Relaxed structures: Ta3SbO10

In Ta3SbO10, every O atom was replaced by S or Se. Each began in the structure of Ta3SbO10, and the atoms and the lattice relaxed within its symmetry.

Ta3SbO10 (P4mm), unstable to distortion according to a learned potential, relaxed in PBE (CP2K):
{"group": "P4mm", "cell": {"a": 5.308, "c": 9.413}, "sites": [["O", "1a", 0, 0, 0.0014], ["O", "1b", 0.5, 0.5, 0.5023], ["O", "4d", 0.2465, 0.2465, 0.2486], ["O", "4d", 0.25, 0.25, 0.7516], ["Sb", "1b", 0.5, 0.5, 0.2943], ["Ta", "1a", 0, 0, 0.2008], ["Ta", "1a", 0, 0, 0.8004], ["Ta", "1b", 0.5, 0.5, 0.7001]]}

Ta3SbS10 (P4mm), unstable to distortion according to a learned potential, relaxed in PBE (CP2K):
{"group": "P4mm", "cell": {"a": 6.463, "c": 12.999}, "sites": [["S", "1a", 0, 0, 0.996], ["S", "1b", 0.5, 0.5, 0.5574], ["S", "4d", 0.2494, 0.2494, 0.7774], ["S", "4d", 0.254, 0.254, 0.2031], ["Sb", "1b", 0.5, 0.5, 0.305], ["Ta", "1a", 0, 0, 0.1737], ["Ta", "1a", 0, 0, 0.8209], ["Ta", "1b", 0.5, 0.5, 0.7252]]}

Ta3SbSe10 (P4mm), unstable to distortion according to a learned potential, relaxed in PBE (CP2K):
{"group": "P4mm", "cell": {"a": 6.798, "c": 13.539}, "sites": [["Sb", "1b", 0.5, 0.5, 0.3135], ["Se", "1a", 0, 0, 0.9976], ["Se", "1b", 0.5, 0.5, 0.5529], ["Se", "4d", 0.2502, 0.2502, 0.778], ["Se", "4d", 0.258, 0.258, 0.2006], ["Ta", "1a", 0, 0, 0.1771], ["Ta", "1a", 0, 0, 0.8203], ["Ta", "1b", 0.5, 0.5, 0.7244]]}
